Mo3Nb (Cmcm)

Mo3Nb was derived from Ta3Nb (Cmcm) by replacing Ta by Mo.

Method
Our DFT code relaxed the cell in r2SCAN, with our DFT code's soft PAW datasets, plane waves to 500 eV, Gaussian smearing of 0.1 eV. A copy was also relaxed with PBEsol (our DFT code) and the machine-learned potential PET-OMAD-S.

Computing times, on virtual CPUs of a shared AMD EPYC server
Method | k-points | One run
r2SCAN (our DFT code) | 7×7×8 | 41 s on 1 CPU
PBEsol (our DFT code) | 7×7×8 | 34 s on 1 CPU
r2SCAN-L (VASP) | 7×7×8 | not given
r2SCAN+D3(BJ)-ATM+SOC (our DFT code) | 7×7×8 | 64 s on 2 CPUs
HSE06 (our DFT code) | 6×6×7 | 42 s on 6 CPUs
PET-OMAD-S | n/a | under 1 s on 1 CPU
PBEsol+DMFT (w2dynamics) | 8×6×6 | not given
One run is the wall time to compute the 8-atom cell from scratch, at fixed geometry with those k-points, plus any analysis of its bands, orbitals and charges, which differs between methods. DMFT's k-points and times are for primitive cells, which can have fewer atoms, and one run covers its bands and all the iterations of its loop.

The resistivity is only the part that phonons cause in a perfect, ordered crystal, by the Boltzmann equation with harmonic phonons and no thermal expansion. In tests, half of 74 compounds measured 1.1 to 2 times r2SCAN's value, or 1.2 to 2.1 times PBEsol's, in part from their defects. A quarter measured more, carbides often several times as much, and a few about a third less than was computed. The mean over directions is the inverse of the mean conductivity, and is near a polycrystal's value.

Structure
The crystal is orthorhombic (Cmcm). Its primitive cell in POSCAR format:
Mo3Nb
1.0
3.1857 -4.4942 0
3.1857 4.4942 0
0 0 4.5076
Nb Mo
2 6
Direct
0.3749 0.6251 0.75
0.6251 0.3749 0.25
0.875 0.125 0.75
0.125 0.875 0.25
0.8775 0.6274 0.75
0.1225 0.3726 0.25
0.6274 0.8775 0.25
0.3726 0.1225 0.75

Properties
Property | Method and value
Formation energy (eV/atom) | r2SCAN gives −0.090, PBEsol gives −0.088, PET-OMAD-S gives −0.070
Volume per atom (Å³) | r2SCAN gives 16.13, PBEsol gives 15.79, PET-OMAD-S gives 15.80
Resistivity from phonons at 300 K (mean over directions), in μΩ cm | r2SCAN gives 4.73, PBEsol gives 4.49
Bulk modulus (GPa) | PBEsol gives 257, PET-OMAD-S gives 232

It has no band gap in r2SCAN, and the states at the Fermi level are mainly Mo d. It has none in HSE06 either. Dynamical mean-field theory (PBEsol+DMFT in w2dynamics; U = 3.2 eV and J = 0.53 eV on Mo d; U = 3 eV and J = 0.48 eV on Nb d) describes the paramagnet at 600 K. Such results depend on U and J. The paramagnet is a Fermi liquid. It has a mass enhancement of 1.1 and no large unscreened d moment.

Stability
At 0 K, r2SCAN finds no imaginary vibration in a supercell of 96 atoms.